Relaxed structures: Ga2Al4N5As

In Ga2Al4N5As, every Ga atom was replaced by B or In. Each began in the structure of Ga2Al4N5As, and the atoms and the lattice relaxed within its symmetry.

Ga2Al4N5As (P3m1), relaxed in PBEsol (VASP):
{"group": "P3m1", "cell": {"a": 3.202, "c": 16.541}, "sites": [["Al", "1b", "1/3", "2/3", 0.9945], ["Al", "1c", "2/3", "1/3", 0.143], ["Al", "1c", "2/3", "1/3", 0.5408], ["Al", "1c", "2/3", "1/3", 0.8459], ["As", "1b", "1/3", "2/3", 0.4489], ["Ga", "1b", "1/3", "2/3", 0.2969], ["Ga", "1b", "1/3", "2/3", 0.6934], ["N", "1b", "1/3", "2/3", 0.1094], ["N", "1b", "1/3", "2/3", 0.8125], ["N", "1c", "2/3", "1/3", 0.2586], ["N", "1c", "2/3", "1/3", 0.6553], ["N", "1c", "2/3", "1/3", 0.9608]]}

Ga2Al4N5As (P3m1), relaxed in optPBE-vdW (VASP):
{"group": "P3m1", "cell": {"a": 3.253, "c": 16.612}, "sites": [["Al", "1b", "1/3", "2/3", 0.9947], ["Al", "1c", "2/3", "1/3", 0.1434], ["Al", "1c", "2/3", "1/3", 0.5389], ["Al", "1c", "2/3", "1/3", 0.8458], ["As", "1b", "1/3", "2/3", 0.4518], ["Ga", "1b", "1/3", "2/3", 0.298], ["Ga", "1b", "1/3", "2/3", 0.6922], ["N", "1b", "1/3", "2/3", 0.1097], ["N", "1b", "1/3", "2/3", 0.8125], ["N", "1c", "2/3", "1/3", 0.2591], ["N", "1c", "2/3", "1/3", 0.6531], ["N", "1c", "2/3", "1/3", 0.9609]]}

B2Al4N5As (P3m1), unstable to distortion according to a learned potential, relaxed in r2SCAN (VASP):
{"group": "P3m1", "cell": {"a": 2.892, "c": 17.861}, "sites": [["Al", "1b", "1/3", "2/3", 0.9932], ["Al", "1c", "2/3", "1/3", 0.1371], ["Al", "1c", "2/3", "1/3", 0.589], ["Al", "1c", "2/3", "1/3", 0.8492], ["As", "1b", "1/3", "2/3", 0.3911], ["B", "1b", "1/3", "2/3", 0.2713], ["B", "1b", "1/3", "2/3", 0.7257], ["N", "1b", "1/3", "2/3", 0.0978], ["N", "1b", "1/3", "2/3", 0.8113], ["N", "1c", "2/3", "1/3", 0.2438], ["N", "1c", "2/3", "1/3", 0.6967], ["N", "1c", "2/3", "1/3", 0.9538]]}

B2Al4N5As (P3m1), unstable to distortion according to a learned potential, relaxed in PBEsol (VASP):
{"group": "P3m1", "cell": {"a": 2.888, "c": 17.547}, "sites": [["Al", "1b", "1/3", "2/3", 0.9936], ["Al", "1c", "2/3", "1/3", 0.1412], ["Al", "1c", "2/3", "1/3", 0.5807], ["Al", "1c", "2/3", "1/3", 0.8462], ["As", "1b", "1/3", "2/3", 0.3999], ["B", "1b", "1/3", "2/3", 0.2773], ["B", "1b", "1/3", "2/3", 0.7197], ["N", "1b", "1/3", "2/3", 0.1004], ["N", "1b", "1/3", "2/3", 0.8068], ["N", "1c", "2/3", "1/3", 0.2504], ["N", "1c", "2/3", "1/3", 0.6908], ["N", "1c", "2/3", "1/3", 0.953]]}

B2Al4N5As (P3m1), unstable to distortion according to a learned potential, relaxed in optPBE-vdW (VASP):
{"group": "P3m1", "cell": {"a": 2.919, "c": 17.957}, "sites": [["Al", "1b", "1/3", "2/3", 0.9931], ["Al", "1c", "2/3", "1/3", 0.1376], ["Al", "1c", "2/3", "1/3", 0.5877], ["Al", "1c", "2/3", "1/3", 0.8487], ["As", "1b", "1/3", "2/3", 0.3928], ["B", "1b", "1/3", "2/3", 0.2721], ["B", "1b", "1/3", "2/3", 0.725], ["N", "1b", "1/3", "2/3", 0.0982], ["N", "1b", "1/3", "2/3", 0.8106], ["N", "1c", "2/3", "1/3", 0.2447], ["N", "1c", "2/3", "1/3", 0.696], ["N", "1c", "2/3", "1/3", 0.9537]]}

In2Al4N5As (P3m1), relaxed in r2SCAN (VASP):
{"group": "P3m1", "cell": {"a": 3.37, "c": 16.763}, "sites": [["Al", "1b", "1/3", "2/3", 0.9968], ["Al", "1c", "2/3", "1/3", 0.1393], ["Al", "1c", "2/3", "1/3", 0.531], ["Al", "1c", "2/3", "1/3", 0.8543], ["As", "1b", "1/3", "2/3", 0.4559], ["In", "1b", "1/3", "2/3", 0.2995], ["In", "1b", "1/3", "2/3", 0.6921], ["N", "1b", "1/3", "2/3", 0.1088], ["N", "1b", "1/3", "2/3", 0.8236], ["N", "1c", "2/3", "1/3", 0.2512], ["N", "1c", "2/3", "1/3", 0.6412], ["N", "1c", "2/3", "1/3", 0.9663]]}

In2Al4N5As (P3m1), relaxed in PBEsol (VASP):
{"group": "P3m1", "cell": {"a": 3.352, "c": 16.893}, "sites": [["Al", "1b", "1/3", "2/3", 0.9963], ["Al", "1c", "2/3", "1/3", 0.1379], ["Al", "1c", "2/3", "1/3", 0.5336], ["Al", "1c", "2/3", "1/3", 0.8546], ["As", "1b", "1/3", "2/3", 0.4544], ["In", "1b", "1/3", "2/3", 0.2976], ["In", "1b", "1/3", "2/3", 0.6942], ["N", "1b", "1/3", "2/3", 0.108], ["N", "1b", "1/3", "2/3", 0.8244], ["N", "1c", "2/3", "1/3", 0.2496], ["N", "1c", "2/3", "1/3", 0.643], ["N", "1c", "2/3", "1/3", 0.9663]]}

In2Al4N5As (P3m1), relaxed in optPBE-vdW (VASP):
{"group": "P3m1", "cell": {"a": 3.388, "c": 17.105}, "sites": [["Al", "1b", "1/3", "2/3", 0.9967], ["Al", "1c", "2/3", "1/3", 0.1381], ["Al", "1c", "2/3", "1/3", 0.5334], ["Al", "1c", "2/3", "1/3", 0.8551], ["As", "1b", "1/3", "2/3", 0.4557], ["In", "1b", "1/3", "2/3", 0.2979], ["In", "1b", "1/3", "2/3", 0.694], ["N", "1b", "1/3", "2/3", 0.1077], ["N", "1b", "1/3", "2/3", 0.8247], ["N", "1c", "2/3", "1/3", 0.2489], ["N", "1c", "2/3", "1/3", 0.6419], ["N", "1c", "2/3", "1/3", 0.966]]}

In2Al4N5As (P3m1), held on the lattice of Ga2Al4N5As, relaxed in r2SCAN (VASP):
{"group": "P3m1", "cell": {"a": 3.223, "c": 16.367}, "sites": [["Al", "1b", "1/3", "2/3", 0.9966], ["Al", "1c", "2/3", "1/3", 0.1376], ["Al", "1c", "2/3", "1/3", 0.5317], ["Al", "1c", "2/3", "1/3", 0.8552], ["As", "1b", "1/3", "2/3", 0.4525], ["In", "1b", "1/3", "2/3", 0.3001], ["In", "1b", "1/3", "2/3", 0.6953], ["N", "1b", "1/3", "2/3", 0.1085], ["N", "1b", "1/3", "2/3", 0.8256], ["N", "1c", "2/3", "1/3", 0.2491], ["N", "1c", "2/3", "1/3", 0.6407], ["N", "1c", "2/3", "1/3", 0.9671]]}

In2Al4N5As (P3m1), held on the lattice of Ga2Al4N5As, relaxed in PBEsol (VASP):
{"group": "P3m1", "cell": {"a": 3.202, "c": 16.541}, "sites": [["Al", "1b", "1/3", "2/3", 0.9963], ["Al", "1c", "2/3", "1/3", 0.1369], ["Al", "1c", "2/3", "1/3", 0.5343], ["Al", "1c", "2/3", "1/3", 0.8553], ["As", "1b", "1/3", "2/3", 0.4508], ["In", "1b", "1/3", "2/3", 0.2992], ["In", "1b", "1/3", "2/3", 0.6972], ["N", "1b", "1/3", "2/3", 0.1075], ["N", "1b", "1/3", "2/3", 0.8257], ["N", "1c", "2/3", "1/3", 0.2476], ["N", "1c", "2/3", "1/3", 0.6425], ["N", "1c", "2/3", "1/3", 0.9666]]}

In2Al4N5As (P3m1), held on the lattice of Ga2Al4N5As, relaxed in optPBE-vdW (VASP):
{"group": "P3m1", "cell": {"a": 3.253, "c": 16.612}, "sites": [["Al", "1b", "1/3", "2/3", 0.9965], ["Al", "1c", "2/3", "1/3", 0.1374], ["Al", "1c", "2/3", "1/3", 0.5326], ["Al", "1c", "2/3", "1/3", 0.8553], ["As", "1b", "1/3", "2/3", 0.4526], ["In", "1b", "1/3", "2/3", 0.2998], ["In", "1b", "1/3", "2/3", 0.6959], ["N", "1b", "1/3", "2/3", 0.108], ["N", "1b", "1/3", "2/3", 0.8259], ["N", "1c", "2/3", "1/3", 0.2483], ["N", "1c", "2/3", "1/3", 0.641], ["N", "1c", "2/3", "1/3", 0.9668]]}
